Relaxed structures: Ge2BiSbS5

One point defect at a time was put into Ge2BiSbS5: Sb-on-Bi antisite; Li interstitial. The perfect cell has 36 atoms. Its lattice was held, and the atoms relaxed.

A neutral Sb-on-Bi antisite in Ge2BiSbS5 (R3m), 36-atom cell, relaxed in rev-vdW-DF2 (VASP):
{"group": "R3m", "cell": {"a": 7.736, "c": 48.881}, "sites": [["Bi", "9b", 0.167, 0.3339, 0.6426], ["Ge", "3a", 0, 0, 0.0888], ["Ge", "3a", 0, 0, 0.4919], ["Ge", "9b", 0.167, 0.334, 0.825], ["Ge", "9b", 0.1672, 0.3344, 0.4225], ["S", "3a", 0, 0, 0.007], ["S", "3a", 0, 0, 0.201], ["S", "3a", 0, 0, 0.3984], ["S", "3a", 0, 0, 0.6016], ["S", "3a", 0, 0, 0.8003], ["S", "9b", 0.0017, 0.5008, 0.3979], ["S", "9b", 0.0017, 0.5009, 0.8003], ["S", "9b", 0.0025, 0.5013, 0.2019], ["S", "9b", 0.0038, 0.5019, 0.6028], ["S", "9b", 0.0137, 0.5068, 0.0073], ["Sb", "3a", 0, 0, 0.3115], ["Sb", "3a", 0, 0, 0.9025], ["Sb", "9b", 0.1676, 0.3351, 0.232]]}

A neutral Li interstitial in Ge2BiSbS5 (R3m), 36-atom cell, relaxed in rev-vdW-DF2 (VASP):
{"group": "R3m", "cell": {"a": 7.736, "c": 48.881}, "sites": [["Bi", "3a", 0, 0, 0.3081], ["Bi", "9b", 0.1673, 0.3346, 0.6418], ["Ge", "3a", 0, 0, 0.0896], ["Ge", "3a", 0, 0, 0.4918], ["Ge", "9b", 0.0002, 0.5001, 0.4922], ["Ge", "9b", 0.0054, 0.5027, 0.0917], ["Li", "3a", 0, 0, 0.7068], ["S", "3a", 0, 0, 0.0066], ["S", "3a", 0, 0, 0.2005], ["S", "3a", 0, 0, 0.4], ["S", "3a", 0, 0, 0.601], ["S", "3a", 0, 0, 0.8009], ["S", "9b", 0.0008, 0.5004, 0.8005], ["S", "9b", 0.0079, 0.5039, 0.4], ["S", "9b", 0.167, 0.334, 0.5337], ["S", "9b", 0.168, 0.336, 0.9349], ["S", "9b", 0.1685, 0.337, 0.34], ["Sb", "3a", 0, 0, 0.8978], ["Sb", "9b", 0.0002, 0.5001, 0.8984]]}
